Relaxed structures: MgZn3Se3Te

In MgZn3Se3Te, every Mg atom was replaced by Be, Cd or Hg. Each began in the structure of MgZn3Se3Te, and the atoms and the lattice relaxed within its symmetry.

MgZn3Se3Te (P3m1), relaxed in r2SCAN:
{"group": "P3m1", "cell": {"a": 4.134, "c": 13.557}, "sites": [["Mg", "1a", 0, 0, 0.7456], ["Se", "1a", 0, 0, 0.4434], ["Se", "1a", 0, 0, 0.9364], ["Se", "1c", "2/3", "1/3", 0.6808], ["Te", "1c", "2/3", "1/3", 0.1886], ["Zn", "1a", 0, 0, 0.2623], ["Zn", "1c", "2/3", "1/3", 0.4994], ["Zn", "1c", "2/3", "1/3", 0.9934]]}

BeZn3Se3Te (P3m1), relaxed in r2SCAN:
{"group": "P3m1", "cell": {"a": 3.998, "c": 13.186}, "sites": [["Be", "1a", 0, 0, 0.7483], ["Se", "1a", 0, 0, 0.448], ["Se", "1a", 0, 0, 0.9176], ["Se", "1c", "2/3", "1/3", 0.6982], ["Te", "1c", "2/3", "1/3", 0.1806], ["Zn", "1a", 0, 0, 0.2637], ["Zn", "1c", "2/3", "1/3", 0.5119], ["Zn", "1c", "2/3", "1/3", 0.9816]]}

BeZn3Se3Te (P3m1), relaxed in PBEsol:
{"group": "P3m1", "cell": {"a": 3.97, "c": 13.103}, "sites": [["Be", "1a", 0, 0, 0.7475], ["Se", "1a", 0, 0, 0.4483], ["Se", "1a", 0, 0, 0.9173], ["Se", "1c", "2/3", "1/3", 0.6988], ["Te", "1c", "2/3", "1/3", 0.1803], ["Zn", "1a", 0, 0, 0.264], ["Zn", "1c", "2/3", "1/3", 0.5123], ["Zn", "1c", "2/3", "1/3", 0.9815]]}

CdZn3Se3Te (P3m1), relaxed in PBEsol:
{"group": "P3m1", "cell": {"a": 4.129, "c": 13.62}, "sites": [["Cd", "1a", 0, 0, 0.7494], ["Se", "1a", 0, 0, 0.441], ["Se", "1a", 0, 0, 0.9422], ["Se", "1c", "2/3", "1/3", 0.6741], ["Te", "1c", "2/3", "1/3", 0.1896], ["Zn", "1a", 0, 0, 0.2621], ["Zn", "1c", "2/3", "1/3", 0.495], ["Zn", "1c", "2/3", "1/3", 0.9967]]}

HgZn3Se3Te (P3m1), relaxed in PBEsol:
{"group": "P3m1", "cell": {"a": 4.136, "c": 13.655}, "sites": [["Hg", "1a", 0, 0, 0.7512], ["Se", "1a", 0, 0, 0.4403], ["Se", "1a", 0, 0, 0.9436], ["Se", "1c", "2/3", "1/3", 0.6724], ["Te", "1c", "2/3", "1/3", 0.1897], ["Zn", "1a", 0, 0, 0.2619], ["Zn", "1c", "2/3", "1/3", 0.4938], ["Zn", "1c", "2/3", "1/3", 0.9972]]}

CdZn3Se3Te (P3m1), held on the lattice of MgZn3Se3Te, relaxed in r2SCAN:
{"group": "P3m1", "cell": {"a": 4.134, "c": 13.558}, "sites": [["Cd", "1a", 0, 0, 0.7492], ["Se", "1a", 0, 0, 0.4413], ["Se", "1a", 0, 0, 0.9427], ["Se", "1c", "2/3", "1/3", 0.6739], ["Te", "1c", "2/3", "1/3", 0.1899], ["Zn", "1a", 0, 0, 0.262], ["Zn", "1c", "2/3", "1/3", 0.4945], ["Zn", "1c", "2/3", "1/3", 0.9966]]}

CdZn3Se3Te (P3m1), held on the lattice of MgZn3Se3Te, relaxed in PBEsol:
{"group": "P3m1", "cell": {"a": 4.11, "c": 13.493}, "sites": [["Cd", "1a", 0, 0, 0.7494], ["Se", "1a", 0, 0, 0.4414], ["Se", "1a", 0, 0, 0.9426], ["Se", "1c", "2/3", "1/3", 0.6742], ["Te", "1c", "2/3", "1/3", 0.1896], ["Zn", "1a", 0, 0, 0.262], ["Zn", "1c", "2/3", "1/3", 0.4946], ["Zn", "1c", "2/3", "1/3", 0.9963]]}
